Relaxed structures: ZrRuP

The amount of As in ZrRuP was varied, by putting it in place of one P atom in cells of 24 and 12 atoms. In each cell the atoms and the lattice relaxed.

ZrRuP (Pnma), relaxed in r2SCAN (VASP):
{"group": "Pnma", "cell": {"a": 6.45, "b": 3.881, "c": 7.317}, "sites": [["P", "4c", 0.2242, 0.25, 0.3795], ["Ru", "4c", 0.151, 0.75, 0.5608], ["Zr", "4c", 0.0214, 0.75, 0.1818]]}

As substituting for P in ZrRuP (Pnma), 12.5% As, relaxed in r2SCAN (VASP):
24
Lattice="-6.466 -3.8966 -0.0051 6.466 -3.8966 0.0051 0.0058 3.8966 7.3441" pbc="T T T"
Ru -4.252 -2.922 0.429
Ru 2.245 -2.922 0.459
As -1.746 -2.922 0.899
P 4.674 -2.922 0.885
Zr 0.162 -4.917 1.345
Zr 0.162 -0.928 1.345
Zr 3.365 -1.002 2.348
Zr -3.101 -0.947 2.343
P -4.995 -2.922 2.805
P 1.437 -2.922 2.785
Ru -0.973 0.974 3.221
Ru -0.95 -2.922 3.294
Ru 0.983 -4.873 4.118
Ru 0.983 -0.972 4.118
P -1.448 -0.966 4.553
P 5.018 -0.983 4.558
Zr -3.358 -2.922 5.003
Zr 3.088 -2.922 5.01
Zr -0.145 -2.922 6.014
Zr -0.113 0.974 5.981
P -4.676 -0.98 6.446
P 1.79 -0.968 6.451
Ru -2.272 -1.014 6.857
Ru 4.194 -0.934 6.862

As substituting for P in ZrRuP (Pnma), 12.5% As, relaxed in PBEsol (VASP):
24
Lattice="-6.4158 -3.8703 -0.0053 6.4158 -3.8703 0.0053 0.0061 3.8703 7.3078" pbc="T T T"
Ru -4.211 -2.903 0.426
Ru 2.231 -2.903 0.453
As -1.731 -2.903 0.9
P 4.639 -2.903 0.887
Zr 0.16 -4.883 1.333
Zr 0.16 -0.923 1.333
Zr 3.339 -0.995 2.34
Zr -3.077 -0.941 2.335
P -4.956 -2.903 2.783
P 1.427 -2.903 2.766
Ru -0.96 0.968 3.206
Ru -0.939 -2.903 3.276
Ru 0.97 -4.84 4.097
Ru 0.97 -0.966 4.097
P -1.437 -0.959 4.537
P 4.979 -0.976 4.542
Zr -3.333 -2.903 4.973
Zr 3.065 -2.903 4.981
Zr -0.141 -2.903 5.989
Zr -0.113 0.968 5.956
P -4.642 -0.973 6.408
P 1.774 -0.962 6.414
Ru -2.258 -1.006 6.828
Ru 4.158 -0.929 6.833

As substituting for P in ZrRuP (Pnma), 25% As, relaxed in r2SCAN (VASP):
12
Lattice="0 -3.9116 0 -6.4825 0 -0.0117 -0.0133 0 -7.3714" pbc="T T T"
Ru -4.29 -2.934 -6.939
As -1.774 -2.934 -6.472
Zr -6.308 -0.978 -6.023
Zr -3.133 -0.978 -5.011
P -5.033 -2.934 -4.563
Ru -0.962 -2.934 -4.069
Ru -5.503 -0.978 -3.249
P -1.461 -0.978 -2.807
Zr -3.381 -2.934 -2.355
Zr -0.129 -2.934 -1.36
P -4.694 -0.978 -0.918
Ru -2.305 -0.978 -0.532

As substituting for P in ZrRuP (Pnma), 25% As, relaxed in PBEsol (VASP):
12
Lattice="0 -3.8861 0 -6.4312 0 -0.0122 -0.0138 0 -7.3336" pbc="T T T"
Ru -4.249 -2.915 -6.905
As -1.76 -2.915 -6.434
Zr -6.26 -0.972 -5.998
Zr -3.108 -0.972 -4.983
P -4.994 -2.915 -4.548
Ru -0.951 -2.915 -4.051
Ru -5.465 -0.972 -3.233
P -1.45 -0.972 -2.787
Zr -3.355 -2.915 -2.348
Zr -0.127 -2.915 -1.349
P -4.66 -0.972 -0.918
Ru -2.289 -0.972 -0.522
